Relaxed structures: WPt

Films of WPt were cut with (110) or (101) faces. Each has the bulk's composition, and bare surfaces. Indices refer to the conventional cell of the ordered crystal (P4/mmm). On the cubic axes of the simpler crystal in which Pt and W aren't told apart, (110) is of the type {100} and (101) is of the type {111}. The in-plane lattice was held at the bulk's, and all atoms relaxed.

The (110) surface of WPt (P4/mmm), 11.6 Å film, relaxed in PBE (GPAW):
12
Lattice="4.1485 0 0 0 3.8729 0 0 0 22.6794" pbc="T T F"
W 0 1.936 6.537
Pt 2.074 0 6.553
W 0 0 8.258
Pt 2.074 1.936 8.472
Pt 2.074 0 10.39
W 0 1.936 10.422
W 0 0 12.257
Pt 2.074 1.936 12.289
Pt 2.074 0 14.207
W 0 1.936 14.421
W 0 0 16.142
Pt 2.074 1.936 16.127

The (110) surface of WPt (P4/mmm), 11.6 Å film, relaxed in optB88-vdW (CP2K):
12
Lattice="4.1577 0 0 0 3.8795 0 0 0 22.6794" pbc="T T F"
Pt 2.079 0 6.534
W 0 1.94 6.523
W 0 0 8.244
Pt 2.079 1.94 8.468
Pt 2.079 0 10.387
W 0 1.94 10.423
W 0 0 12.256
Pt 2.079 1.94 12.293
Pt 2.079 0 14.212
W 0 1.94 14.435
Pt 2.079 1.94 16.145
W 0 0 16.156

The (101) surface of WPt (P4/mmm), 11.4 Å film, relaxed in PBE (GPAW):
10
Lattice="4.9709 0 0 0 2.7385 0 0 0 22.1415" pbc="T T F"
Pt 1.172 1.369 6.519
W 3.565 0 6.574
W 1.985 0 8.732
Pt 4.455 1.369 8.803
W 0.45 0 11.071
Pt 2.935 1.369 11.071
Pt 1.415 1.369 13.338
W 3.886 0 13.409
W 2.305 0 15.568
Pt 4.699 1.369 15.623

The (101) surface of WPt (P4/mmm), 11.4 Å film, relaxed in optB88-vdW (CP2K):
10
Lattice="4.9811 0 0 0 2.7432 0 0 0 22.1415" pbc="T T F"
Pt 1.173 1.372 6.511
W 3.568 0 6.56
W 1.99 0 8.725
Pt 4.463 1.372 8.8
W 0.451 0 11.071
Pt 2.941 1.372 11.071
Pt 1.419 1.372 13.342
W 3.893 0 13.417
W 2.314 0 15.582
Pt 4.709 1.372 15.631
